Trigonal Cu3Ni3Se5S from first principles

This crystal was modelled from CuNiS2 (P3m1; itself made from CuS by substitution) by replacing 83.3% of the S by Se in an ordered pattern.

Structure relaxed by PBEsol in a DFT program. Relaxed separately: the machine-learned potential SevenNet-l3i5 and r2SCAN.

Computing times, on virtual CPUs of a shared Intel Xeon (Granite Rapids) server
Method | k-points | One run
PBEsol | 11×11×2 | 3.3 min on 1 CPU
r2SCAN | 11×11×2 | 89 s on 1 CPU
SevenNet-l3i5 | n/a | 1.1 s on 1 CPU
One run is the wall time to compute the 12-atom cell from scratch, at fixed geometry with those k-points, plus any analysis of its bands, orbitals and charges, which differs between methods.

The density of states is a broadened average over interpolated bands, and can be 20% or more from the value at the Fermi level itself. The properties listed below are for a state with no moment on Ni. The formation energy's elemental references include the S8 molecule.

The crystal is trigonal (P3m1). Its primitive cell in extended XYZ format, in Å:
12
Lattice="3.7254 0 0 -1.8627 -3.2263 0 0 0 -17.5047" pbc="T T T"
Se 0 0 -9.808
Se 0 0 -1.424
Se 0 0 -16.235
Se 0 -2.151 -4.513
Se 1.863 -1.075 -12.964
S 0 0 -7.5
Ni 0 -2.151 -2.172
Ni 0 -2.151 -13.912
Ni 1.863 -1.075 -3.559
Cu 1.863 -1.075 -10.616
Cu 0 -2.151 -6.94
Cu 1.863 -1.075 -15.386

Method | Formation energy (eV/atom) | Volume per atom (Å³) | Bulk modulus (GPa) | Density of states within 0.4 eV of E_F (states/eV per atom)
PBEsol | −0.160 | 17.53 | n/a | 0.55
SevenNet-l3i5 | −0.161 | 18.47 | 74 | n/a
r2SCAN | −0.188 | 17.99 | n/a | 0.54

It has no band gap in PBEsol.

At 0 K, SevenNet-l3i5 finds no imaginary vibration in a supercell of 48 atoms.